Relaxed structures: Sc2Cu2Sn

Films of Sc2Cu2Sn with (101) faces were cut to different thicknesses. Each has the bulk's composition, and bare surfaces. Indices refer to the conventional cell of the ordered crystal (P4/mbm). The in-plane lattice was held at the bulk's, and all atoms relaxed.

The (101) surface of Sc2Cu2Sn (P4/mbm), 4.7 Å film, relaxed in r2SCAN:
15
Lattice="7.1313 0 0 0 7.946 0 0 0 17.151" pbc="T T F"
Sc 5.772 1.931 6.797
Cu 2.55 6.565 7.103
Sn 7.117 7.128 7.198
Sc 1.013 4.247 7.337
Sc 4.813 5.125 7.696
Cu 4.496 7.793 7.865
Cu 0.866 1.605 8.174
Sn 3.566 2.444 8.576
Cu 6.265 3.283 8.977
Cu 2.635 5.041 9.286
Sc 2.318 7.709 9.455
Sc 6.118 0.641 9.814
Sn 0.015 5.706 9.953
Cu 4.581 6.269 10.048
Sc 1.359 2.958 10.354

The (101) surface of Sc2Cu2Sn (P4/mbm), 4.7 Å film, relaxed in PBEsol:
15
Lattice="7.089 0 0 0 7.8885 0 0 0 17.151" pbc="T T F"
Sc 5.738 1.912 6.805
Cu 2.529 6.507 7.121
Sn 7.068 7.065 7.206
Sc 1.026 4.208 7.362
Sc 4.781 5.08 7.707
Cu 4.469 7.739 7.854
Cu 0.86 1.592 8.174
Sn 3.545 2.426 8.576
Cu 6.229 3.261 8.977
Cu 2.62 5.002 9.297
Sc 2.308 7.662 9.444
Sc 6.063 0.645 9.789
Sn 0.021 5.676 9.945
Cu 4.56 6.234 10.03
Sc 1.351 2.941 10.346

The (101) surface of Sc2Cu2Sn (P4/mbm), 6.2 Å film, relaxed in r2SCAN:
20
Lattice="7.1313 0 0 0 7.946 0 0 0 18.7058" pbc="T T F"
Cu 2.555 6.737 6.649
Sc 5.897 2.08 6.653
Sn 7.121 7.322 6.872
Cu 4.5 7.913 7.357
Sc 1.199 4.616 7.697
Cu 0.925 1.695 8.094
Sc 4.848 5.397 8.066
Sn 3.467 2.554 8.233
Cu 6.323 3.275 8.844
Sc 2.387 7.554 9.1
Sc 5.953 0.542 9.605
Cu 2.757 4.822 9.862
Sn 7.032 5.543 10.473
Sc 1.283 2.699 10.64
Cu 4.491 6.402 10.612
Sc 4.765 3.481 11.009
Cu 0.934 0.184 11.349
Sn 3.555 0.775 11.834
Cu 6.12 1.36 12.057
Sc 2.331 6.017 12.052

The (101) surface of Sc2Cu2Sn (P4/mbm), 6.2 Å film, relaxed in PBEsol:
20
Lattice="7.089 0 0 0 7.8885 0 0 0 18.7058" pbc="T T F"
Sc 5.861 2.051 6.676
Cu 2.558 6.625 6.682
Sn 7.084 7.23 6.954
Cu 4.476 7.846 7.38
Sc 1.197 4.525 7.705
Cu 0.916 1.671 8.104
Sc 4.811 5.329 8.079
Sn 3.453 2.503 8.267
Cu 6.277 3.238 8.87
Sc 2.358 7.487 9.092
Sc 5.902 0.552 9.613
Cu 2.733 4.801 9.835
Sn 6.997 5.535 10.439
Sc 1.266 2.709 10.627
Cu 4.46 6.367 10.602
Sc 4.742 3.513 11.001
Cu 0.931 0.192 11.326
Sn 3.539 0.808 11.751
Cu 6.102 1.413 12.024
Sc 2.316 5.987 12.029

The (101) surface of Sc2Cu2Sn (P4/mbm), 7.8 Å film, relaxed in r2SCAN:
25
Lattice="7.1313 0 0 0 7.946 0 0 0 20.2606" pbc="T T F"
Sc 5.811 2.006 6.653
Cu 2.508 6.792 6.738
Sn 7.045 7.217 7.053
Sc 1.201 4.518 7.591
Cu 4.454 7.891 7.607
Cu 0.878 1.658 8.029
Sc 4.716 5.322 7.965
Sn 3.435 2.504 8.294
Cu 6.307 3.297 8.764
Sc 2.33 7.595 9.22
Sc 5.923 0.679 9.711
Cu 2.691 4.844 9.843
Sn 0 5.653 10.13
Cu 4.44 6.461 10.418
Sc 1.208 2.681 10.549
Sc 4.801 3.71 11.04
Cu 0.824 0.063 11.497
Sn 3.697 0.856 11.967
Cu 6.254 1.702 12.231
Sc 2.416 5.984 12.296
Cu 2.677 3.415 12.654
Sc 5.93 6.787 12.669
Sn 0.086 4.089 13.208
Cu 4.623 4.513 13.522
Sc 1.321 1.353 13.608

The (101) surface of Sc2Cu2Sn (P4/mbm), 7.8 Å film, relaxed in PBEsol:
25
Lattice="7.089 0 0 0 7.8885 0 0 0 20.2606" pbc="T T F"
Sc 5.782 1.986 6.684
Cu 2.497 6.697 6.784
Sn 7.006 7.131 7.112
Sc 1.199 4.445 7.616
Cu 4.434 7.821 7.61
Sc 4.692 5.255 7.991
Cu 0.875 1.63 8.053
Sn 3.425 2.461 8.334
Cu 6.268 3.259 8.798
Sc 2.32 7.541 9.228
Sc 5.88 0.673 9.711
Cu 2.672 4.814 9.836
Sn 0 5.612 10.13
Cu 4.417 6.41 10.425
Sc 1.209 2.662 10.55
Sc 4.77 3.683 11.033
Cu 0.821 0.076 11.463
Sn 3.665 0.874 11.927
Cu 6.214 1.705 12.208
Sc 2.397 5.969 12.27
Sc 5.89 6.778 12.645
Cu 2.655 3.403 12.65
Sn 0.083 4.092 13.149
Cu 4.592 4.527 13.476
Sc 1.307 1.349 13.577

The (101) surface of Sc2Cu2Sn (P4/mbm), 9.3 Å film, relaxed in r2SCAN:
30
Lattice="7.1313 0 0 0 7.946 0 0 0 21.8154" pbc="T T F"
Sc 5.843 2.129 6.622
Cu 2.546 6.865 6.66
Sn 7.084 7.399 6.841
Cu 4.484 0.044 7.538
Sc 1.188 4.648 7.569
Sc 4.811 5.423 7.923
Cu 0.911 1.77 8.027
Sn 3.478 2.62 8.279
Cu 6.323 3.346 8.868
Sc 2.34 7.634 9.138
Sc 5.994 0.706 9.629
Cu 2.737 4.882 9.725
Sn 0.02 5.688 10.143
Cu 4.456 6.509 10.348
Sc 1.269 2.746 10.643
Sc 4.835 3.822 11.172
Cu 0.891 0.059 11.467
Sn 3.586 0.88 11.672
Cu 6.303 1.686 12.09
Sc 2.429 5.862 12.186
Sc 5.906 6.88 12.678
Cu 2.757 3.222 12.947
Sn 7.044 3.948 13.536
Cu 4.477 4.798 13.788
Sc 1.246 1.145 13.893
Sc 4.754 1.92 14.247
Cu 0.918 6.524 14.277
Sn 3.518 7.115 14.975
Sc 2.277 4.438 15.194
Cu 6.111 7.649 15.155

The (101) surface of Sc2Cu2Sn (P4/mbm), 9.3 Å film, relaxed in PBEsol:
30
Lattice="7.089 0 0 0 7.8885 0 0 0 21.8154" pbc="T T F"
Sc 5.808 2.005 6.719
Cu 2.563 6.626 6.785
Sn 7.06 7.144 7.111
Sc 1.178 4.398 7.59
Cu 4.476 7.81 7.64
Sc 4.76 5.243 7.944
Cu 0.894 1.666 8.099
Sn 3.468 2.458 8.407
Cu 6.268 3.251 8.917
Sc 2.327 7.539 9.18
Sc 5.953 0.681 9.704
Cu 2.716 4.818 9.691
Sn 0.003 5.64 10.106
Cu 4.441 6.433 10.324
Sc 1.252 2.732 10.656
Sc 4.797 3.788 11.16
Cu 0.897 0.087 11.492
Sn 3.548 0.88 11.71
Cu 6.26 1.703 12.124
Sc 2.408 5.839 12.111
Sc 5.871 6.869 12.636
Cu 2.724 3.27 12.898
Sn 7.012 4.063 13.408
Cu 4.438 4.854 13.716
Sc 1.215 1.277 13.871
Sc 4.722 2.122 14.225
Cu 0.932 6.599 14.175
Sn 3.516 7.265 14.704
Cu 6.108 7.783 15.031
Sc 2.264 4.515 15.096
